Relaxed structures: Cd8Mg2SeSTe8

Hydrostatic pressure was applied to Cd8Mg2SeSTe8. The atoms and the lattice relaxed at each pressure.

Cd8Mg2SeSTe8 (P1), relaxed in r2SCAN (VASP):
20
Lattice="-7.5288 2.277 0.0107 -0.0001 9.1074 -0.0001 -2.0396 -2.2767 -9.6382" pbc="T T T"
Te -6.851 0.012 -9.196
Te -6.869 4.542 -9.198
Cd -6.239 6.825 -7.656
Cd -6.213 2.283 -7.636
Te -3.419 6.839 -7.353
Te -3.405 2.268 -7.341
Cd -2.732 -0.007 -5.809
Cd -2.73 4.56 -5.828
Te -7.513 2.293 -5.131
Te -7.511 6.817 -5.131
Mg -6.888 9.112 -3.68
Mg -6.935 4.552 -3.593
Te -4.122 4.536 -3.355
Te -4.1 9.124 -3.338
Cd -3.191 2.286 -1.904
Cd -3.265 6.82 -1.934
S -0.645 2.277 -1.487
Se -0.641 6.831 -1.471
Cd -7.574 2.342 -0.207
Cd -0.057 4.49 -0.215

Cd8Mg2SeSTe8 (P1), relaxed in PBEsol (GPAW):
20
Lattice="-7.4472 2.2505 0.0142 -0.0001 9.0017 -0.0002 -2.0128 -2.2502 -9.5328" pbc="T T T"
Te -6.772 0.012 -9.1
Te -6.789 4.49 -9.104
Cd -6.137 2.257 -7.568
Cd -6.163 6.745 -7.587
Te -3.37 2.242 -7.254
Te -3.385 6.76 -7.265
Cd -2.701 4.507 -5.768
Cd -2.705 -0.007 -5.747
Te -7.435 2.269 -5.104
Te -7.432 6.735 -5.102
Mg -6.813 9.007 -3.637
Mg -6.859 4.498 -3.544
Te -4.055 4.482 -3.318
Te -4.034 9.02 -3.298
Cd -3.154 2.26 -1.878
Cd -3.228 6.741 -1.912
S -0.649 2.251 -1.438
Se -0.641 6.751 -1.426
Cd -0.045 0.065 -0.197
Cd -0.057 4.435 -0.195

Cd8Mg2SeSTe8 (P1), at 1.5 GPa, relaxed in r2SCAN (VASP):
20
Lattice="-7.4468 2.253 0.015 0.0001 9.0123 0 -2.0118 -2.2531 -9.5263" pbc="T T T"
Te -6.77 0.013 -9.085
Te -6.788 4.493 -9.088
Cd -6.174 6.753 -7.558
Cd -6.144 2.259 -7.535
Te -3.361 2.244 -7.261
Te -3.379 6.768 -7.275
Cd -2.696 4.514 -5.765
Cd -2.702 -0.009 -5.744
Te -7.43 2.269 -5.058
Te -7.426 6.745 -5.058
Mg -6.808 9.016 -3.631
Mg -6.853 4.503 -3.547
Te -4.078 4.488 -3.319
Te -4.057 9.03 -3.297
Cd -3.153 2.264 -1.878
Cd -3.225 6.748 -1.91
S -0.635 2.253 -1.469
Se -0.629 6.759 -1.45
Cd -7.49 2.318 -0.208
Cd -0.057 4.44 -0.221

Cd8Mg2SeSTe8 (P1), at 1.5 GPa, relaxed in PBEsol (GPAW):
20
Lattice="-7.3687 2.2276 0.019 0.0002 8.9112 -0.0002 -1.9854 -2.2276 -9.4237" pbc="T T T"
Te -6.694 0.013 -8.991
Te -6.71 4.443 -8.999
Cd -6.071 2.236 -7.468
Cd -6.1 6.676 -7.492
Te -3.327 2.219 -7.176
Te -3.345 6.691 -7.189
Cd -2.675 -0.009 -5.683
Cd -2.666 4.463 -5.708
Te -7.354 2.247 -5.029
Te -7.347 6.666 -5.029
Mg -6.736 8.916 -3.588
Mg -6.781 4.453 -3.495
Te -4.015 4.435 -3.285
Te -3.994 8.931 -3.259
Cd -3.119 2.239 -1.853
Cd -3.191 6.671 -1.892
S -0.64 2.228 -1.42
Se -0.63 6.683 -1.407
Cd -0.043 0.066 -0.204
Cd -0.055 4.389 -0.201

Cd8Mg2SeSTe8 (P1), at 3 GPa, relaxed in r2SCAN (VASP):
20
Lattice="-7.3765 2.2331 0.0204 0.0001 8.933 0 -1.9857 -2.2332 -9.4257" pbc="T T T"
Te -6.699 0.014 -8.983
Te -6.716 4.452 -8.989
Cd -6.117 6.692 -7.47
Cd -6.083 2.24 -7.441
Te -3.322 2.224 -7.188
Te -3.344 6.708 -7.205
Cd -2.676 -0.01 -5.685
Cd -2.665 4.476 -5.71
Te -7.359 2.249 -4.989
Te -7.35 6.686 -4.991
Mg -6.739 8.937 -3.586
Mg -6.782 4.464 -3.504
Te -4.04 4.447 -3.287
Te -4.019 8.951 -3.259
Cd -3.121 2.246 -1.855
Cd -3.191 6.687 -1.889
S -0.628 2.234 -1.454
Se -0.618 6.7 -1.431
Cd -7.417 2.3 -0.209
Cd -0.055 4.4 -0.226

Cd8Mg2SeSTe8 (P1), at 3 GPa, relaxed in PBEsol (GPAW):
20
Lattice="-7.3006 2.2082 0.0248 0.0006 8.8346 -0.0003 -1.9594 -2.2084 -9.3242" pbc="T T T"
Te -6.624 0.016 -8.889
Te -6.638 4.402 -8.902
Cd -6.012 2.218 -7.373
Cd -6.045 6.617 -7.405
Te -3.287 2.199 -7.104
Te -3.311 6.634 -7.121
Cd -2.632 4.426 -5.654
Cd -2.649 -0.011 -5.625
Te -7.284 2.229 -4.959
Te -7.272 6.608 -4.96
Mg -6.67 8.839 -3.541
Mg -6.713 4.415 -3.449
Te -3.979 4.394 -3.256
Te -3.959 8.855 -3.221
Cd -3.156 6.61 -1.875
Cd -3.089 2.222 -1.83
S -0.634 2.209 -1.404
Se -0.62 6.625 -1.388
Cd -7.34 2.275 -0.185
Cd -0.052 4.35 -0.207

Cd8Mg2SeSTe8 (P1), at 6 GPa, relaxed in r2SCAN (VASP):
20
Lattice="-7.2601 2.2023 0.0356 0.0005 8.8107 -0.0002 -1.9344 -2.2026 -9.2408" pbc="T T T"
Te -6.57 0.025 -8.79
Te -6.584 4.378 -8.804
Cd -5.976 2.213 -7.25
Cd -6.024 6.597 -7.316
Te -3.249 2.191 -7.051
Te -3.285 6.619 -7.083
Cd -2.637 -0.019 -5.572
Cd -2.601 4.423 -5.619
Te -7.218 6.597 -4.866
Te -7.246 2.218 -4.848
Mg -6.621 8.813 -3.493
Mg -6.661 4.408 -3.421
Te -3.971 4.384 -3.238
Te -3.954 8.829 -3.178
Cd -3.126 6.585 -1.853
Cd -3.069 2.224 -1.811
S -0.615 2.205 -1.429
Se -0.597 6.606 -1.389
Cd -7.292 2.275 -0.208
Cd -0.048 4.333 -0.233

Cd8Mg2SeSTe8 (P1), at 6 GPa, relaxed in PBEsol (GPAW):
20
Lattice="-7.1889 2.1789 0.0423 0.0009 8.7185 -0.0006 -1.9064 -2.1792 -9.138" pbc="T T T"
Te -6.495 0.027 -8.688
Te -6.504 4.331 -8.72
Cd -5.905 2.196 -7.178
Cd -5.955 6.522 -7.247
Te -3.212 2.169 -6.968
Te -3.252 6.548 -6.996
Cd -2.561 4.375 -5.562
Cd -2.61 -0.018 -5.512
Te -7.175 2.201 -4.813
Te -7.137 6.522 -4.827
Mg -6.597 4.359 -3.355
Mg -6.559 8.724 -3.445
Te -3.914 4.333 -3.21
Te -3.899 8.742 -3.142
Cd -3.042 2.204 -1.784
Cd -3.094 6.513 -1.848
S -0.625 2.181 -1.376
Se -0.6 6.538 -1.347
Cd -7.218 2.251 -0.18
Cd -7.231 6.465 -0.175
